Relaxed structures: W3VS5Se3

One point defect at a time was put into W3VS5Se3: Se vacancy (site 1 of 3); W-on-Se antisite (site 3 of 3); W vacancy (site 3 of 3). The perfect cell has 24 atoms. Its lattice was held, and the atoms relaxed.

W3VS5Se3 (Pm), relaxed in r2SCAN+rVV10:
{"group": "Pm", "cell": {"a": 5.581, "b": 3.223, "c": 12.591, "beta": 90.55}, "sites": [["S", "1a", 0.3346, 0, 0.8711], ["S", "1b", 0.172, 0.5, 0.1245], ["S", "1b", 0.177, 0.5, 0.3707], ["S", "1b", 0.817, 0.5, 0.6362], ["S", "1b", 0.822, 0.5, 0.8737], ["Se", "1a", 0.3285, 0, 0.623], ["Se", "1a", 0.6707, 0, 0.114], ["Se", "1a", 0.6771, 0, 0.3816], ["V", "1a", 0.6685, 0, 0.7548], ["W", "1a", 0.3354, 0, 0.2477], ["W", "1b", 0.1508, 0.5, 0.7549], ["W", "1b", 0.8463, 0.5, 0.2476]]}

W3VS5Se3 (Pm), relaxed in rVV10:
{"group": "Pm", "cell": {"a": 5.661, "b": 3.269, "c": 12.615, "beta": 90.7}, "sites": [["S", "1a", 0.3346, 0, 0.8726], ["S", "1b", 0.1721, 0.5, 0.123], ["S", "1b", 0.1784, 0.5, 0.3722], ["S", "1b", 0.8158, 0.5, 0.6351], ["S", "1b", 0.8221, 0.5, 0.875], ["Se", "1a", 0.327, 0, 0.6207], ["Se", "1a", 0.6705, 0, 0.1118], ["Se", "1a", 0.6785, 0, 0.384], ["V", "1a", 0.6673, 0, 0.7549], ["W", "1a", 0.3359, 0, 0.2478], ["W", "1b", 0.1507, 0.5, 0.7551], ["W", "1b", 0.8471, 0.5, 0.2477]]}

A neutral Se vacancy (site 1 of 3) in W3VS5Se3 (Pm), 24-atom cell, relaxed in r2SCAN+rVV10:
23
Lattice="-5.5814 -3.2231 0.0263 5.5814 -3.2231 -0.0263 -0.0619 3.2231 12.5907" pbc="T T T"
S 0.958 -4.833 1.601
S -1.903 -3.223 1.647
S 3.679 -3.223 1.625
S 0.958 -1.613 1.601
W -0.885 -4.832 3.106
V -3.775 -3.223 3.115
V 1.807 -3.223 3.093
W -0.885 -1.614 3.106
S -4.61 -1.613 4.618
S 0.971 -1.61 4.592
Se -1.889 -3.223 4.774
Se -1.882 0 4.771
Se 1.799 -3.223 7.77
S -0.999 -1.602 7.92
S 4.582 -1.621 7.894
W 3.633 0 9.442
W 0.872 -1.545 9.453
W -1.89 0 9.465
W 0.872 1.545 9.453
S -0.964 -1.643 10.992
S -0.964 1.643 10.992
Se -3.805 0 11.135
Se 1.819 0 11.177

A neutral Se vacancy (site 1 of 3) in W3VS5Se3 (Pm), 24-atom cell, relaxed in rVV10:
23
Lattice="-5.6606 -3.2695 0.0334 5.6606 -3.2695 -0.0334 -0.0786 3.2695 12.6145" pbc="T T T"
S 0.969 -4.903 1.586
S -1.933 -3.269 1.634
S 3.73 -3.269 1.607
S 0.969 -1.636 1.586
W -0.899 -4.901 3.112
V -3.826 -3.269 3.124
V 1.835 -3.269 3.096
W -0.899 -1.638 3.112
S -4.674 -1.636 4.648
S 0.987 -1.633 4.615
Se -1.915 -3.269 4.817
Se -1.906 0 4.812
Se 1.804 -3.269 7.749
S -1.032 -1.627 7.913
S 4.629 -1.643 7.879
W 0.87 -1.561 9.465
W -1.932 0 9.479
W 3.664 0 9.45
W 0.87 1.561 9.465
S -0.993 -1.666 11.027
S -0.993 1.666 11.027
Se -3.872 0 11.183
Se 1.831 0 11.228

A neutral W-on-Se antisite (site 3 of 3) in W3VS5Se3 (Pm), 24-atom cell, relaxed in r2SCAN+rVV10:
24
Lattice="-5.5814 -3.2231 0.0263 5.5814 -3.2231 -0.0263 -0.0619 3.2231 12.5907" pbc="T T T"
S 0.837 -4.754 1.629
S -1.976 -3.223 1.605
S 0.837 -1.692 1.629
S 3.59 -3.223 1.713
V -3.887 -3.223 3.02
W -1.03 -4.777 3.212
V 1.776 -3.223 3.154
W -1.03 -1.67 3.212
S 0.919 -1.612 4.64
S -4.662 -1.611 4.667
W -2.343 -3.223 4.801
Se -1.984 0 4.915
Se 1.905 -3.223 7.724
Se 1.955 0 7.7
S 4.701 -1.609 7.838
S -0.881 -1.615 7.864
W 0.962 -1.61 9.4
W -1.774 0 9.418
W 3.824 0 9.403
W 0.962 1.61 9.4
S -0.86 -1.606 10.971
S -0.86 1.606 10.971
Se -3.66 0 11.115
Se 1.934 0 11.086

A neutral W-on-Se antisite (site 3 of 3) in W3VS5Se3 (Pm), 24-atom cell, relaxed in rVV10:
24
Lattice="-5.6606 -3.2695 0.0334 5.6606 -3.2695 -0.0334 -0.0786 3.2695 12.6145" pbc="T T T"
S 0.864 -4.828 1.595
S -1.995 -3.269 1.572
S 0.864 -1.711 1.595
S 3.646 -3.269 1.671
V -3.928 -3.269 3.02
V 1.808 -3.269 3.135
W -1.03 -4.851 3.194
W -1.03 -1.688 3.194
S 0.937 -1.639 4.645
S -4.724 -1.63 4.678
W -2.323 -3.269 4.809
Se -2.002 0 4.932
Se 1.902 -3.269 7.726
Se 1.948 0 7.705
S 4.736 -1.631 7.848
S -0.925 -1.639 7.881
W 0.945 -1.634 9.437
W 3.849 0 9.436
W 0.945 1.634 9.437
W -1.827 0 9.458
S -0.901 -1.63 11.033
S -0.901 1.63 11.033
Se -3.738 0 11.19
Se 1.934 0 11.153

A neutral W vacancy (site 3 of 3) in W3VS5Se3 (Pm), 24-atom cell, relaxed in r2SCAN+rVV10:
23
Lattice="-5.5814 -3.2231 0.0263 5.5814 -3.2231 -0.0263 -0.0619 3.2231 12.5907" pbc="T T T"
S 1.039 -4.833 1.572
S -1.828 -3.223 1.63
S 3.767 -3.223 1.596
S 1.039 -1.614 1.572
W -0.805 -4.835 3.084
V -3.691 -3.223 3.097
V 1.896 -3.223 3.061
W -0.805 -1.612 3.084
S -4.524 -1.606 4.582
S 1.058 -1.617 4.556
Se -1.801 -3.223 4.755
Se -1.798 0 4.756
Se 1.327 0 7.564
Se 1.635 -3.223 7.864
S 4.351 -1.557 8.042
S -1.231 -1.666 8.069
W 0.705 -1.5 9.518
W -1.923 0 9.456
W 0.705 1.5 9.518
Se 2.141 0 10.833
S -0.905 -1.435 11.15
Se -3.851 0 11.128
S -0.905 1.435 11.15

A neutral W vacancy (site 3 of 3) in W3VS5Se3 (Pm), 24-atom cell, relaxed in rVV10:
23
Lattice="-5.6606 -3.2695 0.0334 5.6606 -3.2695 -0.0334 -0.0786 3.2695 12.6145" pbc="T T T"
S 1.049 -4.902 1.556
S -1.859 -3.269 1.619
S 3.815 -3.269 1.575
S 1.049 -1.636 1.556
W -0.821 -4.904 3.089
V -3.743 -3.269 3.107
V 1.923 -3.269 3.061
W -0.821 -1.635 3.089
S -4.589 -1.629 4.61
S 1.072 -1.64 4.576
Se -1.826 -3.269 4.798
Se -1.825 0 4.798
Se 1.346 0 7.551
Se 1.643 -3.269 7.847
S 4.399 -1.577 8.03
S -1.262 -1.692 8.063
W 0.699 -1.524 9.537
W -1.964 0 9.471
W 0.699 1.524 9.537
Se 2.158 0 10.881
S -0.937 -1.464 11.187
Se -3.914 0 11.182
S -0.937 1.464 11.187
